Relaxed structures: Hf2In2N

Hydrostatic pressure was applied to Hf2In2N. The atoms and the lattice relaxed at each pressure.

Hf2In2N (R-3m), relaxed in HSE12:
{"group": "R-3m", "cell": {"a": 3.247, "c": 30.582}, "sites": [["Hf", "6c", 0, 0, 0.2927], ["In", "6c", 0, 0, 0.4538], ["N", "3a", 0, 0, 0]]}

Hf2In2N (R-3m), at 4 GPa, relaxed in r2SCAN:
{"group": "R-3m", "cell": {"a": 3.213, "c": 30.329}, "sites": [["Hf", "6c", 0, 0, 0.2922], ["In", "6c", 0, 0, 0.4539], ["N", "3a", 0, 0, 0]]}

Hf2In2N (R-3m), at 4 GPa, relaxed in PBEsol:
{"group": "R-3m", "cell": {"a": 3.187, "c": 30.164}, "sites": [["Hf", "6c", 0, 0, 0.2923], ["In", "6c", 0, 0, 0.454], ["N", "3a", 0, 0, 0]]}

Hf2In2N (R-3m), at 4 GPa, relaxed in HSE06:
{"group": "R-3m", "cell": {"a": 3.214, "c": 30.347}, "sites": [["Hf", "6c", 0, 0, 0.2923], ["In", "6c", 0, 0, 0.454], ["N", "3a", 0, 0, 0]]}

Hf2In2N (R-3m), at 4 GPa, relaxed in HSE12:
{"group": "R-3m", "cell": {"a": 3.212, "c": 30.315}, "sites": [["Hf", "6c", 0, 0, 0.2923], ["In", "6c", 0, 0, 0.4541], ["N", "3a", 0, 0, 0]]}

Hf2In2N (R-3m), at 8 GPa, relaxed in r2SCAN:
{"group": "R-3m", "cell": {"a": 3.181, "c": 30.104}, "sites": [["Hf", "6c", 0, 0, 0.2919], ["In", "6c", 0, 0, 0.4542], ["N", "3a", 0, 0, 0]]}

Hf2In2N (R-3m), at 8 GPa, relaxed in PBEsol:
{"group": "R-3m", "cell": {"a": 3.156, "c": 29.934}, "sites": [["Hf", "6c", 0, 0, 0.2919], ["In", "6c", 0, 0, 0.4542], ["N", "3a", 0, 0, 0]]}

Hf2In2N (R-3m), at 8 GPa, relaxed in HSE06:
{"group": "R-3m", "cell": {"a": 3.182, "c": 30.112}, "sites": [["Hf", "6c", 0, 0, 0.2919], ["In", "6c", 0, 0, 0.4543], ["N", "3a", 0, 0, 0]]}

Hf2In2N (R-3m), at 8 GPa, relaxed in HSE12:
{"group": "R-3m", "cell": {"a": 3.181, "c": 30.085}, "sites": [["Hf", "6c", 0, 0, 0.2919], ["In", "6c", 0, 0, 0.4543], ["N", "3a", 0, 0, 0]]}

Hf2In2N (R-3m), at 12 GPa, relaxed in r2SCAN:
{"group": "R-3m", "cell": {"a": 3.152, "c": 29.905}, "sites": [["Hf", "6c", 0, 0, 0.2916], ["In", "6c", 0, 0, 0.4544], ["N", "3a", 0, 0, 0]]}

Hf2In2N (R-3m), at 12 GPa, relaxed in PBEsol:
{"group": "R-3m", "cell": {"a": 3.129, "c": 29.732}, "sites": [["Hf", "6c", 0, 0, 0.2916], ["In", "6c", 0, 0, 0.4544], ["N", "3a", 0, 0, 0]]}

Hf2In2N (R-3m), at 12 GPa, relaxed in HSE06:
{"group": "R-3m", "cell": {"a": 3.154, "c": 29.909}, "sites": [["Hf", "6c", 0, 0, 0.2916], ["In", "6c", 0, 0, 0.4545], ["N", "3a", 0, 0, 0]]}

Hf2In2N (R-3m), at 12 GPa, relaxed in HSE12:
{"group": "R-3m", "cell": {"a": 3.154, "c": 29.887}, "sites": [["Hf", "6c", 0, 0, 0.2916], ["In", "6c", 0, 0, 0.4545], ["N", "3a", 0, 0, 0]]}
